Relaxed structures: PbTe

Biaxial strain was applied to PbTe in the (110) plane. Positive strain is tensile. The atoms and the rest of the lattice relaxed, so that the only stress is the imposed one.

PbTe (Fm-3m), -0.5% biaxial strain in the (110) plane, relaxed in PBE (Quantum ESPRESSO):
{"group": "Immm", "cell": {"a": 4.617, "b": 4.656, "c": 6.53}, "sites": [["Pb", "2a", 0, 0, 0], ["Te", "2c", 0, 0, 0.5]]}

PbTe (Fm-3m), -1% biaxial strain in the (110) plane, relaxed in PBE (Quantum ESPRESSO):
{"group": "Immm", "cell": {"a": 4.594, "b": 4.672, "c": 6.497}, "sites": [["Pb", "2a", 0, 0, 0], ["Te", "2c", 0, 0, 0.5]]}

PbTe (Fm-3m), -1.5% biaxial strain in the (110) plane, relaxed in PBE (Quantum ESPRESSO):
{"group": "Immm", "cell": {"a": 4.571, "b": 4.688, "c": 6.464}, "sites": [["Pb", "2a", 0, 0, 0], ["Te", "2c", 0, 0, 0.5]]}

PbTe (Fm-3m), -1.5% biaxial strain in the (110) plane, other dimensions held, relaxed in PBE (Quantum ESPRESSO):
{"group": "Immm", "cell": {"a": 4.571, "b": 4.641, "c": 6.464}, "sites": [["Pb", "2a", 0, 0, 0], ["Te", "2c", 0, 0, 0.5]]}
